Relaxed structures: W2MoSi6

Films of W2MoSi6 with (100) faces were cut to different thicknesses. Each has the bulk's composition, and bare surfaces. Indices refer to the conventional cell of the ordered crystal (C2/m). On the tetragonal axes of the simpler crystal in which Mo and W aren't told apart, (100) is of the type {001}. The in-plane lattice was held at the bulk's, and all atoms relaxed.

The (100) surface of W2MoSi6 (C2/m), 3.9 Å film, relaxed in PBE (GPAW):
9
Lattice="9.6836 0 0 0 3.2271 0 0 0 15.6057" pbc="T T F"
Si 0.001 0 6.564
Si 3.223 0 6.561
Si 6.46 0 6.554
Mo 1.614 1.614 7.803
W 4.85 1.614 7.798
W 8.061 1.614 7.808
Si 0.005 0 9.045
Si 3.227 0 9.042
Si 6.452 0 9.051

The (100) surface of W2MoSi6 (C2/m), 7.9 Å film, relaxed in PBE (GPAW):
18
Lattice="9.6836 0 0 0 3.2271 0 0 0 19.5408" pbc="T T F"
Si -0.001 0 6.591
Si 3.224 0 6.592
Si 6.46 0 6.571
Mo 1.615 1.614 7.836
W 4.845 1.614 7.838
W 8.066 1.614 7.838
Si 0.005 0 9.135
Si 3.224 0 9.136
Si 6.455 0 9.134
Si 1.618 1.614 10.405
Si 4.837 1.614 10.406
Si 8.07 1.614 10.407
Mo 3.226 0 11.705
W 6.459 0 11.703
W 9.681 0 11.703
Si 1.617 1.614 12.949
Si 4.842 1.614 12.95
Si 8.066 1.614 12.97

The (100) surface of W2MoSi6 (C2/m), 11.8 Å film, relaxed in PBE (GPAW):
27
Lattice="9.6836 0 0 0 3.2271 0 0 0 23.4758" pbc="T T F"
Si 0 0 6.577
Si 3.225 0 6.578
Si 6.458 0 6.564
Mo 1.615 1.614 7.822
W 4.844 1.614 7.828
W 8.066 1.614 7.829
Si 0.006 0 9.111
Si 3.224 0 9.111
Si 6.453 0 9.113
Si 1.617 1.614 10.42
Si 4.834 1.614 10.421
Si 8.075 1.614 10.418
W 0.001 0 11.736
Mo 3.228 0 11.738
W 6.455 0 11.74
Si 1.622 1.614 13.055
Si 4.839 1.614 13.055
Si 8.065 1.614 13.057
Si 0.002 0 14.363
Si 3.232 0 14.364
Si 6.449 0 14.365
W 1.612 1.614 15.648
W 8.073 1.614 15.647
Mo 4.84 1.614 15.653
Si 3.23 0 16.898
Si 6.456 0 16.898
Si 9.681 0 16.911

The (100) surface of W2MoSi6 (C2/m), 15.7 Å film, relaxed in PBE (GPAW):
36
Lattice="9.6836 0 0 0 3.2271 0 0 0 27.4109" pbc="T T F"
Si 3.227 0 6.573
Si 6.458 0 6.559
Si 9.681 0 6.573
Mo 1.614 1.614 7.823
W 4.844 1.614 7.828
W 8.066 1.614 7.828
Si 0.005 0 9.106
Si 3.225 0 9.106
Si 6.453 0 9.108
Si 1.617 1.614 10.41
Si 4.834 1.614 10.41
Si 8.074 1.614 10.409
W 0.001 0 11.732
Mo 3.228 0 11.732
W 6.454 0 11.735
Si 1.622 1.614 13.03
Si 4.839 1.614 13.031
Si 8.064 1.614 13.034
Si 0.005 0 14.376
Si 3.231 0 14.38
Si 6.447 0 14.381
W 1.615 1.614 15.676
Mo 4.842 1.614 15.679
W 8.068 1.614 15.679
Si 3.235 0 17.001
Si 6.453 0 17.001
Si 9.679 0 17.001
Si 1.616 1.614 18.303
Si 4.844 1.614 18.305
Si 8.064 1.614 18.305
W 0.003 0 19.582
W 3.225 0 19.583
Mo 6.455 0 19.588
Si 4.842 1.614 20.838
Si 8.072 1.614 20.838
Si 1.611 1.614 20.852
